Tetragonal Ca2MgCrO6 from first principles

Ca2MgCrO6 was derived from Sr2MgMoO6 (P-1) by replacing Mo by Cr, then replacing Sr by Ca.

We optimised the atoms and lattice with plane-wave PBEsol in our DFT code, keeping the symmetry. We then ran PBEsol+U (VASP; U = 3.5 eV on Cr d) on the result. For comparison we relaxed it with the hybrid HSE06 (our DFT code).

Computing times, on virtual CPUs of a shared AMD EPYC server
Method | k-points | One run
PBEsol (our DFT code) | 8×8×8 | 41 s on 1 CPU
PBEsol+U (VASP) | 8×8×8 | not given
r2SCAN (our DFT code) | 8×8×8 | 38 s on 1 CPU
OFR2 (VASP) | 8×8×8 | not given
M06-SX (VASP) | 4×4×4 | not given
HSE06 (our DFT code) | 8×8×8 | 43 s on 8 CPUs
RPA@r2SCAN (VASP) | n/a | not given
PBEsol+DMFT (w2dynamics) | 8×8×8 | not given
One run is the wall time to compute the 10-atom cell from scratch, at fixed geometry with those k-points, plus any analysis of its bands, orbitals and charges, which differs between methods. The RPA's time for a cell covers about twenty starts of its program, on the primitive cell and several k-meshes, which count as one run. DMFT's k-points and times are for primitive cells, which can have fewer atoms, and one run covers its bands and all the iterations of its loop.

A machine-learned potential finds that this structure, once disturbed, distorts and gains at least 19 meV per atom. The properties listed below are for a state with no moment on Cr.

Property | PBEsol | HSE06 | PBEsol+U
Band gap (eV) | 0.60 | 1.71 | 0.76
Formation energy (eV/atom) | −2.468 | −2.239 | n/a
Volume per atom (Å³) | 10.63 | 10.68 | n/a
Harmonic-mean electron mass (m_e) | 1.026 | 1.131 | n/a
Highest TO phonon at Γ (cm⁻¹) | 776 | 820 | n/a

In PBEsol the gap is nearly direct; the valence edge is mainly O p; the conduction edge is mainly Cr d. Dynamical mean-field theory (PBEsol+DMFT in w2dynamics; U = 5.7 eV and J = 0.7 eV on Cr d; a static U of 8 eV on O p) describes the paramagnet at 600 K. Such results depend on U and J, and a gap is typically 0.6 eV off. The paramagnet is an insulator, whose states are 1% Cr d just below the gap and 60% just above. It has a gap of about 0.7 eV and no large unscreened d moment.

At 0 K, PBEsol finds it unstable, with imaginary vibration at the zone centre (down to 84i cm⁻¹). The RPA's numerical error is about 5 meV per atom in a crystal with a clear gap and 15 in one without, or at times three times that, so it doesn't resolve smaller differences. Its formation energies count from magnetic elements whose own energies can be 0.1 to 0.2 eV per atom off. In RPA@r2SCAN (VASP), at the PBEsol geometry and so with some strain energy, this crystal's formation energy from the elements is −2.536 eV/atom.

data_Ca2MgCrO6
_symmetry_space_group_name_H-M 'I4/m'
_symmetry_Int_Tables_number 87
_cell_length_a 5.259
_cell_length_b 5.259
_cell_length_c 7.691
_cell_angle_alpha 90
_cell_angle_beta 90
_cell_angle_gamma 90
loop_
_atom_site_label
_atom_site_fract_x
_atom_site_fract_y
_atom_site_fract_z
O1 0.325 0.203 0
O2 0 0 0.2619
Mg1 0 0 0
Ca1 0 0.5 0.25
Cr1 0 0 0.5

Ca has 8 O at 2.38 to 2.63 Å; Mg has 6 O at 2.01 Å; Cr has 6 O at 1.81 to 1.83 Å.